Relaxed structures: CsCoC4O4

Biaxial strain was applied to CsCoC4O4 in the (001) plane. Positive strain is tensile. The atoms and the rest of the lattice relaxed, so that the only stress is the imposed one.

CsCoC4O4 (I-4), relaxed in r2SCAN (VASP):
{"group": "I-4", "cell": {"a": 8.325, "c": 5.312}, "sites": [["C", "8g", 0.0645, 0.3455, 0.5542], ["Co", "2d", 0, 0.5, 0.75], ["Cs", "2a", 0, 0, 0], ["O", "8g", 0.1074, 0.2424, 0.4206]]}

CsCoC4O4 (I-4), relaxed in PBEsol (Quantum ESPRESSO):
{"group": "I-4", "cell": {"a": 8.361, "c": 5.38}, "sites": [["C", "8g", 0.0562, 0.3451, 0.5544], ["Co", "2d", 0, 0.5, 0.75], ["Cs", "2a", 0, 0, 0], ["O", "8g", 0.0936, 0.2422, 0.4183]]}

CsCoC4O4 (I-4), -0.5% biaxial strain in the (001) plane, relaxed in r2SCAN (VASP):
{"group": "I-4", "cell": {"a": 8.285, "c": 5.342}, "sites": [["C", "8g", 0.0648, 0.3453, 0.5543], ["Co", "2d", 0, 0.5, 0.75], ["Cs", "2a", 0, 0, 0], ["O", "8g", 0.1079, 0.2425, 0.42]]}

CsCoC4O4 (I-4), -0.5% biaxial strain in the (001) plane, relaxed in PBEsol (Quantum ESPRESSO):
{"group": "I-4", "cell": {"a": 8.32, "c": 5.403}, "sites": [["C", "8g", 0.0569, 0.345, 0.5544], ["Co", "2d", 0, 0.5, 0.75], ["Cs", "2a", 0, 0, 0], ["O", "8g", 0.0947, 0.2423, 0.4177]]}

CsCoC4O4 (I-4), -1% biaxial strain in the (001) plane, relaxed in r2SCAN (VASP):
{"group": "I-4", "cell": {"a": 8.244, "c": 5.37}, "sites": [["C", "8g", 0.0652, 0.3451, 0.5543], ["Co", "2d", 0, 0.5, 0.75], ["Cs", "2a", 0, 0, 0], ["O", "8g", 0.1084, 0.2426, 0.4192]]}

CsCoC4O4 (I-4), -1% biaxial strain in the (001) plane, relaxed in PBEsol (Quantum ESPRESSO):
{"group": "I-4", "cell": {"a": 8.279, "c": 5.429}, "sites": [["C", "8g", 0.0576, 0.3449, 0.5544], ["Co", "2d", 0, 0.5, 0.75], ["Cs", "2a", 0, 0, 0], ["O", "8g", 0.0958, 0.2425, 0.4171]]}

CsCoC4O4 (I-4), -1.5% biaxial strain in the (001) plane, relaxed in r2SCAN (VASP):
{"group": "I-4", "cell": {"a": 8.202, "c": 5.401}, "sites": [["C", "8g", 0.0654, 0.3449, 0.5543], ["Co", "2d", 0, 0.5, 0.75], ["Cs", "2a", 0, 0, 0], ["O", "8g", 0.1087, 0.2427, 0.4185]]}

CsCoC4O4 (I-4), -1.5% biaxial strain in the (001) plane, relaxed in PBEsol (Quantum ESPRESSO):
{"group": "I-4", "cell": {"a": 8.237, "c": 5.454}, "sites": [["C", "8g", 0.0583, 0.3447, 0.5544], ["Co", "2d", 0, 0.5, 0.75], ["Cs", "2a", 0, 0, 0], ["O", "8g", 0.0968, 0.2426, 0.4165]]}

CsCoC4O4 (I-4), -1.5% biaxial strain in the (001) plane, other dimensions held, relaxed in r2SCAN (VASP):
{"group": "I-4", "cell": {"a": 8.202, "c": 5.312}, "sites": [["C", "8g", 0.0674, 0.3449, 0.553], ["Co", "2d", 0, 0.5, 0.75], ["Cs", "2a", 0, 0, 0], ["O", "8g", 0.1123, 0.2419, 0.4177]]}

CsCoC4O4 (I-4), -1.5% biaxial strain in the (001) plane, other dimensions held, relaxed in PBEsol (Quantum ESPRESSO):
{"group": "I-4", "cell": {"a": 8.237, "c": 5.379}, "sites": [["C", "8g", 0.0604, 0.3448, 0.5535], ["Co", "2d", 0, 0.5, 0.75], ["Cs", "2a", 0, 0, 0], ["O", "8g", 0.1005, 0.2419, 0.4159]]}
